Relaxed structures: Ni2In3

In Ni2In3, one Ni atom in 12 was replaced by Nb, W or Re. All runs used one cell of 30 atoms, in which the atoms and the lattice relaxed.

Nb substituting for Ni in Ni2In3 (P-3m1), 1 in 12, relaxed in r2SCAN:
{"group": "P31m", "cell": {"a": 7.678, "c": 10.668}, "sites": [["In", "1a", 0, 0, 0.3234], ["In", "1a", 0, 0, 0.8016], ["In", "2b", "1/3", "2/3", 0.3276], ["In", "2b", "1/3", "2/3", 0.8236], ["In", "3c", 0, 0.3402, 0.6767], ["In", "3c", 0, 0.3402, 0.183], ["In", "3c", 0, 0.6439, 0.9915], ["In", "3c", 0, 0.6688, 0.5006], ["Nb", "1a", 0, 0, 0.0578], ["Ni", "1a", 0, 0, 0.5627], ["Ni", "2b", "1/3", "2/3", 0.0744], ["Ni", "2b", "1/3", "2/3", 0.5732], ["Ni", "3c", 0, 0.3109, 0.9337], ["Ni", "3c", 0, 0.3387, 0.4335]]}

Nb substituting for Ni in Ni2In3 (P-3m1), 1 in 12, relaxed in PBEsol:
{"group": "P31m", "cell": {"a": 7.632, "c": 10.616}, "sites": [["In", "1a", 0, 0, 0.3235], ["In", "1a", 0, 0, 0.8026], ["In", "2b", "1/3", "2/3", 0.327], ["In", "2b", "1/3", "2/3", 0.8233], ["In", "3c", 0, 0.3398, 0.1829], ["In", "3c", 0, 0.3398, 0.6772], ["In", "3c", 0, 0.6452, 0.9915], ["In", "3c", 0, 0.6688, 0.5006], ["Nb", "1a", 0, 0, 0.059], ["Ni", "1a", 0, 0, 0.563], ["Ni", "2b", "1/3", "2/3", 0.0739], ["Ni", "2b", "1/3", "2/3", 0.5726], ["Ni", "3c", 0, 0.3123, 0.9335], ["Ni", "3c", 0, 0.3385, 0.4337]]}

Nb substituting for Ni in Ni2In3 (P-3m1), 1 in 12, relaxed in HSE06:
{"group": "P31m", "cell": {"a": 7.675, "c": 10.671}, "sites": [["In", "1a", 0, 0, 0.1968], ["In", "1a", 0, 0, 0.6759], ["In", "2b", "1/3", "2/3", 0.1762], ["In", "2b", "1/3", "2/3", 0.6718], ["In", "3c", 0, 0.3313, 0.4993], ["In", "3c", 0, 0.3551, 0.0094], ["In", "3c", 0, 0.6606, 0.3238], ["In", "3c", 0, 0.6609, 0.8177], ["Nb", "1a", 0, 0, 0.9403], ["Ni", "1a", 0, 0, 0.4366], ["Ni", "2b", "1/3", "2/3", 0.4262], ["Ni", "2b", "1/3", "2/3", 0.9255], ["Ni", "3c", 0, 0.661, 0.567], ["Ni", "3c", 0, 0.6885, 0.0665]]}

W substituting for Ni in Ni2In3 (P-3m1), 1 in 12, relaxed in r2SCAN:
{"group": "P31m", "cell": {"a": 7.659, "c": 10.632}, "sites": [["In", "1a", 0, 0, 0.3222], ["In", "1a", 0, 0, 0.8044], ["In", "2b", "1/3", "2/3", 0.3258], ["In", "2b", "1/3", "2/3", 0.8242], ["In", "3c", 0, 0.3344, 0.1814], ["In", "3c", 0, 0.3393, 0.6764], ["In", "3c", 0, 0.6477, 0.9966], ["In", "3c", 0, 0.6687, 0.5002], ["Ni", "1a", 0, 0, 0.563], ["Ni", "2b", "1/3", "2/3", 0.0738], ["Ni", "2b", "1/3", "2/3", 0.5726], ["Ni", "3c", 0, 0.3144, 0.9324], ["Ni", "3c", 0, 0.3387, 0.4326], ["W", "1a", 0, 0, 0.0589]]}

W substituting for Ni in Ni2In3 (P-3m1), 1 in 12, relaxed in PBEsol:
{"group": "P31m", "cell": {"a": 7.616, "c": 10.581}, "sites": [["In", "1a", 0, 0, 0.3223], ["In", "1a", 0, 0, 0.8049], ["In", "2b", "1/3", "2/3", 0.3254], ["In", "2b", "1/3", "2/3", 0.8239], ["In", "3c", 0, 0.3313, 0.5003], ["In", "3c", 0, 0.3516, 0.9963], ["In", "3c", 0, 0.6609, 0.6769], ["In", "3c", 0, 0.6652, 0.1815], ["Ni", "1a", 0, 0, 0.5632], ["Ni", "2b", "1/3", "2/3", 0.0734], ["Ni", "2b", "1/3", "2/3", 0.5721], ["Ni", "3c", 0, 0.6615, 0.4328], ["Ni", "3c", 0, 0.6847, 0.9324], ["W", "1a", 0, 0, 0.0596]]}

W substituting for Ni in Ni2In3 (P-3m1), 1 in 12, relaxed in HSE06:
{"group": "P31m", "cell": {"a": 7.659, "c": 10.634}, "sites": [["In", "1a", 0, 0, 0.1932], ["In", "1a", 0, 0, 0.6761], ["In", "2b", "1/3", "2/3", 0.1758], ["In", "2b", "1/3", "2/3", 0.6736], ["In", "3c", 0, 0.3311, 0.4993], ["In", "3c", 0, 0.3504, 0.0044], ["In", "3c", 0, 0.6616, 0.3244], ["In", "3c", 0, 0.6668, 0.8196], ["Ni", "1a", 0, 0, 0.4358], ["Ni", "2b", "1/3", "2/3", 0.4269], ["Ni", "2b", "1/3", "2/3", 0.9263], ["Ni", "3c", 0, 0.6603, 0.5679], ["Ni", "3c", 0, 0.6832, 0.0682], ["W", "1a", 0, 0, 0.938]]}

Re substituting for Ni in Ni2In3 (P-3m1), 1 in 12, relaxed in r2SCAN:
{"group": "P31m", "cell": {"a": 7.641, "c": 10.617}, "sites": [["In", "1a", 0, 0, 0.3242], ["In", "1a", 0, 0, 0.8127], ["In", "2b", "1/3", "2/3", 0.3241], ["In", "2b", "1/3", "2/3", 0.8236], ["In", "3c", 0, 0.3315, 0.5002], ["In", "3c", 0, 0.344, 0.9998], ["In", "3c", 0, 0.663, 0.6764], ["In", "3c", 0, 0.6671, 0.1791], ["Ni", "1a", 0, 0, 0.5669], ["Ni", "2b", "1/3", "2/3", 0.072], ["Ni", "2b", "1/3", "2/3", 0.571], ["Ni", "3c", 0, 0.6616, 0.4318], ["Ni", "3c", 0, 0.6721, 0.9294], ["Re", "1a", 0, 0, 0.0651]]}

Re substituting for Ni in Ni2In3 (P-3m1), 1 in 12, relaxed in PBEsol:
{"group": "P31m", "cell": {"a": 7.599, "c": 10.567}, "sites": [["In", "1a", 0, 0, 0.3242], ["In", "1a", 0, 0, 0.8123], ["In", "2b", "1/3", "2/3", 0.3238], ["In", "2b", "1/3", "2/3", 0.8234], ["In", "3c", 0, 0.3332, 0.1794], ["In", "3c", 0, 0.337, 0.6768], ["In", "3c", 0, 0.6558, 0.9994], ["In", "3c", 0, 0.6685, 0.5003], ["Ni", "1a", 0, 0, 0.5667], ["Ni", "2b", "1/3", "2/3", 0.0719], ["Ni", "2b", "1/3", "2/3", 0.5707], ["Ni", "3c", 0, 0.3272, 0.9296], ["Ni", "3c", 0, 0.3382, 0.432], ["Re", "1a", 0, 0, 0.0651]]}

Re substituting for Ni in Ni2In3 (P-3m1), 1 in 12, relaxed in HSE06:
{"group": "P31m", "cell": {"a": 7.651, "c": 10.601}, "sites": [["In", "1a", 0, 0, 0.1853], ["In", "1a", 0, 0, 0.6753], ["In", "2b", "1/3", "2/3", 0.1761], ["In", "2b", "1/3", "2/3", 0.6752], ["In", "3c", 0, 0.3322, 0.8223], ["In", "3c", 0, 0.3365, 0.3244], ["In", "3c", 0, 0.6581, 0.9997], ["In", "3c", 0, 0.6689, 0.4994], ["Ni", "1a", 0, 0, 0.4326], ["Ni", "2b", "1/3", "2/3", 0.4287], ["Ni", "2b", "1/3", "2/3", 0.9279], ["Ni", "3c", 0, 0.3311, 0.0712], ["Ni", "3c", 0, 0.3394, 0.5689], ["Re", "1a", 0, 0, 0.9333]]}
